Tetragonal Co4Hf4Ge7 from first principles

The starting structure is Materials Project mp-977049.

VASP relaxed the atoms and the lattice in PBE, with PBE PAW potentials (Co, Ge_d, Hf_pv), a 520 eV cutoff, Gaussian smearing of 0.1 eV and 5×5×5 k-points along the computed cell's own vectors. The spins are collinear and spin–orbit coupling is left out, so no moment has an orbital part. An atom's moment is the part within a sphere round it, so the atoms' moments needn't add up to the cell's.

Computing times, on virtual CPUs of a shared Intel Xeon server
Method | k-points | Work | Runs | Total CPU time
PBE (VASP) | 5×5×5 | 1 cell of 30 atoms, relaxed | 4 | 18 h
A total includes any relaxation, mostly from another method's geometry, and further runs for band edges, spin states, other properties or references, whose cells and meshes can differ.

The PBE formation energy is against the pure elements, each relaxed by the same method, and has no fitted corrections. In a test on known compounds, such values lay typically 0.05 eV per atom from measured enthalpies, and over 0.18 in one case of ten. It doesn't show whether the crystal is stable against other compounds.

Property | Method and value
Net spin moment of the 30-atom cell | PBE gives 0.00 μB
Formation energy | PBE gives −0.550 eV/atom
Volume | PBE gives 15.13 Å³ per atom

In PBE the state given has no atom with a moment of 0.1 μB or more, and no gap or one of under 0.1 eV. Its spins started with sizes of 2.5 μB on Co. The crystal was first relaxed from a start with parallel spins, and two other patterns of signs were then tried at that geometry. Both ended with much the same moments as the first. An order that wasn't tried may lie lower. The relaxation kept the symmetry of the atoms and their starting spins. Any distortions of under 0.02 Å were then averaged out.

The crystal is tetragonal (I4/mmm). Its 30-atom cell in JSON:
{"lattice_angstrom": [[0.0, 0.0, -5.2115], [6.5982, -6.5982, -2.6057], [-6.5982, -6.5982, 2.6057]], "species": ["Co", "Co", "Co", "Co", "Co", "Co", "Co", "Co", "Ge", "Ge", "Ge", "Ge", "Ge", "Ge", "Ge", "Ge", "Ge", "Ge", "Ge", "Ge", "Ge", "Ge", "Hf", "Hf", "Hf", "Hf", "Hf", "Hf", "Hf", "Hf"], "fractional": [[0.6011, 0.7978, 0.5], [0.8989, 0.2022, 0.5], [0.3989, 0.5, 0.7978], [0.1011, 0.5, 0.2022], [0.8989, 0.5, 0.7978], [0.6011, 0.5, 0.2022], [0.1011, 0.7978, 0.5], [0.3989, 0.2022, 0.5], [0.7069, 0.0, 0.4137], [0.2931, 0.0, 0.5863], [0.2931, 0.4137, 0.0], [0.7069, 0.5863, 0.0], [0.5, 0.4059, 0.4059], [0.5, 0.5941, 0.5941], [0.0941, 0.4059, 0.5941], [0.9059, 0.5941, 0.4059], [0.0, 0.7082, 0.7082], [0.0, 0.2918, 0.2918], [0.2918, 0.7082, 0.2918], [0.7082, 0.2918, 0.7082], [0.7511, 0.0, 0.0], [0.2489, 0.0, 0.0], [0.8611, 0.0, 0.7222], [0.1389, 0.0, 0.2778], [0.1389, 0.7222, 0.0], [0.8611, 0.2778, 0.0], [0.5, 0.1952, 0.1952], [0.5, 0.8048, 0.8048], [0.3048, 0.1952, 0.8048], [0.6952, 0.8048, 0.1952]]}

Spin moments in μB, in the same order of atoms:
PBE: 0.00 0.00 0.00 0.00 0.00 0.00 0.00 0.00 0.00 0.00 0.00 0.00 0.00 0.00 0.00 0.00 0.00 0.00 0.00 0.00 0.00 0.00 0.00 0.00 0.00 0.00 0.00 0.00 0.00 0.00